Relaxed structures: Nb3Te

In Nb3Te, one Te atom in 8 was replaced by P, Se or I. All runs used one cell of 32 atoms, in which the atoms and the lattice relaxed.

P substituting for Te in Nb3Te (Pm-3n), 1 in 8, relaxed in r2SCAN:
{"group": "Im-3", "cell": {"a": 10.486}, "sites": [["Nb", "24g", 0, 0.1234, 0.2434], ["Nb", "24g", 0, 0.3745, 0.2503], ["P", "2a", 0, 0, 0], ["Te", "6b", 0, 0, 0.5], ["Te", "8c", 0.25, 0.25, 0.25]]}

P substituting for Te in Nb3Te (Pm-3n), 1 in 8, relaxed in PBEsol:
{"group": "Im-3", "cell": {"a": 10.399}, "sites": [["Nb", "24g", 0, 0.1234, 0.2435], ["Nb", "24g", 0, 0.3745, 0.25], ["P", "2a", 0, 0, 0], ["Te", "6b", 0, 0, 0.5], ["Te", "8c", 0.25, 0.25, 0.25]]}

P substituting for Te in Nb3Te (Pm-3n), 1 in 8, relaxed in HSE06:
{"group": "Im-3", "cell": {"a": 10.418}, "sites": [["Nb", "24g", 0, 0.1235, 0.2437], ["Nb", "24g", 0, 0.3745, 0.2502], ["P", "2a", 0, 0, 0], ["Te", "6b", 0, 0, 0.5], ["Te", "8c", 0.25, 0.25, 0.25]]}

Se substituting for Te in Nb3Te (Pm-3n), 1 in 8, relaxed in r2SCAN:
{"group": "Im-3", "cell": {"a": 10.505}, "sites": [["Nb", "24g", 0, 0.1243, 0.247], ["Nb", "24g", 0, 0.3747, 0.2504], ["Se", "2a", 0, 0, 0], ["Te", "6b", 0, 0, 0.5], ["Te", "8c", 0.25, 0.25, 0.25]]}

Se substituting for Te in Nb3Te (Pm-3n), 1 in 8, relaxed in PBEsol:
{"group": "Im-3", "cell": {"a": 10.417}, "sites": [["Nb", "24g", 0, 0.1242, 0.2468], ["Nb", "24g", 0, 0.3748, 0.2502], ["Se", "2a", 0, 0, 0], ["Te", "6b", 0, 0, 0.5], ["Te", "8c", 0.25, 0.25, 0.25]]}

Se substituting for Te in Nb3Te (Pm-3n), 1 in 8, relaxed in HSE06:
{"group": "Im-3", "cell": {"a": 10.443}, "sites": [["Nb", "24g", 0, 0.1243, 0.247], ["Nb", "24g", 0, 0.3748, 0.2504], ["Se", "2a", 0, 0, 0], ["Te", "6b", 0, 0, 0.5], ["Te", "8c", 0.25, 0.25, 0.25]]}

I substituting for Te in Nb3Te (Pm-3n), 1 in 8, relaxed in r2SCAN:
{"group": "Im-3", "cell": {"a": 10.541}, "sites": [["I", "2a", 0, 0, 0], ["Nb", "24g", 0, 0.1253, 0.2509], ["Nb", "24g", 0, 0.3751, 0.2503], ["Te", "6b", 0, 0, 0.5], ["Te", "8c", 0.25, 0.25, 0.25]]}

I substituting for Te in Nb3Te (Pm-3n), 1 in 8, relaxed in PBEsol:
{"group": "Im-3", "cell": {"a": 10.452}, "sites": [["I", "2a", 0, 0, 0], ["Nb", "24g", 0, 0.1252, 0.2507], ["Nb", "24g", 0, 0.3751, 0.25], ["Te", "6b", 0, 0, 0.5], ["Te", "8c", 0.25, 0.25, 0.25]]}

I substituting for Te in Nb3Te (Pm-3n), 1 in 8, relaxed in r2SCAN+SOC:
{"group": "Im-3", "cell": {"a": 10.541}, "sites": [["I", "2a", 0, 0, 0], ["Nb", "24g", 0, 0.1252, 0.2509], ["Nb", "24g", 0, 0.3751, 0.25], ["Te", "6b", 0, 0, 0.5], ["Te", "8c", 0.25, 0.25, 0.25]]}

I substituting for Te in Nb3Te (Pm-3n), 1 in 8, relaxed in HSE06:
{"group": "Im-3", "cell": {"a": 10.476}, "sites": [["I", "2a", 0, 0, 0], ["Nb", "24g", 0, 0.1252, 0.2507], ["Nb", "24g", 0, 0.3751, 0.2502], ["Te", "6b", 0, 0, 0.5], ["Te", "8c", 0.25, 0.25, 0.25]]}
